Crystal record: Mg2GaAl2 (P2/m)

The starting structure is a calculated one from the Alexandria database (agm005826070).

How was it computed?
We optimised the atoms and lattice with plane-wave r2SCAN in our DFT code, keeping the symmetry. For comparison we relaxed it with PBEsol (our DFT code).

Computing times, on virtual CPUs of a shared AMD EPYC server
Method | k-points | One run
r2SCAN (our DFT code) | 9×13×6 | 58 s on 1 CPU
r2SCAN (VASP) | 9×13×6 | not given
PBEsol (our DFT code) | 9×13×6 | 38 s on 1 CPU
r2SCAN+rVV10 (VASP) | 9×13×6 | not given
mBEEF (VASP) | 9×13×6 | not given
HSE06 (our DFT code) | 7×11×5 | 71 s on 2 CPUs
One run is the wall time to compute the 5-atom cell from scratch, at fixed geometry with those k-points, plus any analysis of its bands, orbitals and charges, which differs between methods.

The plasma energy is the unscreened one, from the bands' slopes on the Fermi surface, which was sampled on a fine grid of its own, and not on the k-mesh. It is not the plasmon's energy, which is shifted by transitions between bands. Among metals that have been measured, Drude fits to optical data mostly come within 10% of such values for simple and noble metals. They are up to about 40% lower for transition metals and their compounds, and lower still for strongly correlated ones. The mean over directions is a root mean square. The product ρλ of resistivity and mean free path follows from the Fermi surface alone, which was sampled on a fine grid of its own, and not on the k-mesh. It assumes one mean free path λ for all electrons, and gives neither ρ nor λ by itself. The smaller it is, the less resistivity a thin film's or wire's surfaces add. As a guide to real films it is rough: among metals that have been measured, fits to resistivity against thickness match it for some, and are larger for most, at times tenfold. The mean over directions is a harmonic one.

Where are the atoms?
The crystal is monoclinic (P2/m). Its primitive cell in POSCAR format:
Mg2GaAl2
1.0
4.5134 0 -0.0038
0 2.9608 0
-2.1606 0 6.9028
Mg Al Ga
2 2 1
Direct
0.3875 0 0.7812
0.6125 0 0.2188
0.1997 0.5 0.3967
0.8003 0.5 0.6033
0 0.5 0

What is known of its stability?
The machine-learned potential PET-OMat-S relaxes the crystal into a higher symmetry, or very nearly so.

What does the calculation predict?
Formation energy (eV/atom): r2SCAN gives −0.012, PBEsol gives −0.028
Volume per atom (Å³): r2SCAN gives 18.44, PBEsol gives 18.52
Drude plasma energy (mean over directions), in eV: r2SCAN gives 9.00, PBEsol gives 9.12
Resistivity times mean free path, ρλ (mean over directions), in 10⁻¹⁶ Ω m²: r2SCAN gives 7.98, PBEsol gives 7.48

It has no band gap in r2SCAN. It has none in HSE06 either.